Relaxed structures: Y2O3

Films of Y2O3 with (11-20) faces were cut to different thicknesses. Each has the bulk's composition, and bare surfaces. The in-plane lattice was held at the bulk's, and all atoms relaxed.

The (11-20) surface of Y2O3 (P-3m1), 5.5 Å film, relaxed in PBE:
15
Lattice="5.9006 0 0 0 6.356 0 0 0 16.6696" pbc="T T F"
O 3.836 0.999 6.368
O 2.064 5.357 6.368
Y 1.64 1.101 6.561
Y 4.261 5.255 6.561
O 0 3.178 6.839
O 0 0 8.335
O 2.234 2.049 8.335
Y 4.561 2.105 8.335
Y 1.339 4.251 8.335
O 3.667 4.307 8.335
O 0 3.178 9.831
Y 1.64 1.101 10.109
Y 4.261 5.255 10.109
O 3.836 0.999 10.301
O 2.064 5.357 10.301

The (11-20) surface of Y2O3 (P-3m1), 7.3 Å film, relaxed in PBE:
20
Lattice="5.9006 0 0 0 6.356 0 0 0 18.5045" pbc="T T F"
O 3.729 1.059 6.377
O 2.172 5.297 6.377
Y 1.53 1.086 6.63
Y 4.371 5.269 6.63
O 0 3.178 6.83
O 0 0 8.007
Y 4.42 2.083 8.158
Y 1.481 4.273 8.158
O 2.081 2.107 8.381
O 3.82 4.249 8.381
O 3.82 1.071 10.123
O 2.081 5.285 10.123
Y 1.481 1.095 10.347
Y 4.42 5.261 10.347
O 0 3.178 10.497
O 0 0 11.675
Y 4.371 2.092 11.875
Y 1.53 4.264 11.875
O 2.172 2.119 12.128
O 3.729 4.237 12.128

The (11-20) surface of Y2O3 (P-3m1), 9.2 Å film, relaxed in PBE:
25
Lattice="5.9006 0 0 0 6.356 0 0 0 20.3393" pbc="T T F"
O 3.774 1.041 6.369
O 2.127 5.315 6.369
Y 1.573 1.073 6.589
Y 4.327 5.283 6.589
O 0 3.178 6.841
O 0 0 8.068
Y 4.486 2.099 8.225
Y 1.414 4.257 8.225
O 2.168 2.086 8.338
O 3.733 4.27 8.338
O 3.93 1.005 10.17
Y 1.552 1.118 10.17
O 0 3.178 10.17
Y 4.349 5.238 10.17
O 1.971 5.351 10.17
O 2.168 2.086 12.001
O 3.733 4.27 12.001
Y 4.486 2.099 12.114
Y 1.414 4.257 12.114
O 0 0 12.272
O 0 3.178 13.498
Y 1.573 1.073 13.75
Y 4.327 5.283 13.75
O 3.774 1.041 13.97
O 2.127 5.315 13.97

The (11-20) surface of Y2O3 (P-3m1), 11.0 Å film, relaxed in PBE:
30
Lattice="5.9006 0 0 0 6.356 0 0 0 22.1741" pbc="T T F"
O 3.763 1.046 6.384
O 2.138 5.31 6.384
Y 1.558 1.075 6.615
Y 4.343 5.281 6.615
O 0 3.178 6.834
O 0 0 8.104
Y 4.455 2.107 8.205
Y 1.445 4.249 8.205
O 2.129 2.092 8.355
O 3.772 4.264 8.355
O 3.837 1.042 10.141
O 2.064 5.314 10.141
Y 1.488 1.084 10.232
O 0 3.178 10.246
Y 4.413 5.272 10.232
O 0 0 11.929
Y 4.413 2.094 11.942
Y 1.488 4.262 11.942
O 2.064 2.136 12.033
O 3.837 4.22 12.033
O 3.772 1.086 13.819
O 2.129 5.27 13.819
Y 1.445 1.071 13.969
Y 4.455 5.285 13.969
O 0 3.178 14.07
O 0 0 15.34
Y 4.343 2.103 15.559
Y 1.558 4.253 15.559
O 2.138 2.132 15.79
O 3.763 4.224 15.79
